Relaxed structures: Ge13Si3

In Ge13Si3, every Si atom was replaced by C or Sn. Each began in the structure of Ge13Si3, and the atoms and the lattice relaxed within its symmetry.

Ge13C3 (Cm), relaxed in PBE (GPAW):
{"group": "Cm", "cell": {"a": 24.96, "b": 3.773, "c": 6.589, "beta": 95.12}, "sites": [["C", "2a", 0.2865, 0, 0.1136], ["C", "2a", 0.2895, 0.5, 0.5819], ["C", "2a", 0.3963, 0, 0.4623], ["Ge", "2a", 0.0244, 0, 0.3546], ["Ge", "2a", 0.0289, 0.5, 0.8244], ["Ge", "2a", 0.1238, 0, 0.3849], ["Ge", "2a", 0.1281, 0.5, 0.8679], ["Ge", "2a", 0.1606, 0.5, 0.2214], ["Ge", "2a", 0.169, 0, 0.7208], ["Ge", "2a", 0.2613, 0.5, 0.2598], ["Ge", "2a", 0.2689, 0, 0.7492], ["Ge", "2a", 0.3674, 0, 0.1587], ["Ge", "2a", 0.3704, 0.5, 0.5931], ["Ge", "2a", 0.3998, 0.5, 0.9668], ["Ge", "2a", 0.4783, 0, 0.4899], ["Ge", "2a", 0.4968, 0.5, 0.0006]]}

Ge13Sn3 (Cm), relaxed in PBE (GPAW):
{"group": "Cm", "cell": {"a": 27.53, "b": 4.2, "c": 7.272, "beta": 95.08}, "sites": [["Ge", "2a", 0.0018, 0, 0.9997], ["Ge", "2a", 0.0066, 0.5, 0.5021], ["Ge", "2a", 0.0322, 0.5, 0.8466], ["Ge", "2a", 0.0335, 0, 0.3414], ["Ge", "2a", 0.1236, 0.5, 0.8773], ["Ge", "2a", 0.1249, 0, 0.372], ["Ge", "2a", 0.1513, 0, 0.7173], ["Ge", "2a", 0.1545, 0.5, 0.2181], ["Ge", "2a", 0.242, 0, 0.7478], ["Ge", "2a", 0.2456, 0.5, 0.2482], ["Ge", "2a", 0.3765, 0.5, 0.6395], ["Ge", "2a", 0.3785, 0, 0.113], ["Ge", "2a", 0.4096, 0.5, 0.9698], ["Sn", "2a", 0.2791, 0.5, 0.597], ["Sn", "2a", 0.2807, 0, 0.0898], ["Sn", "2a", 0.4095, 0, 0.4702]]}
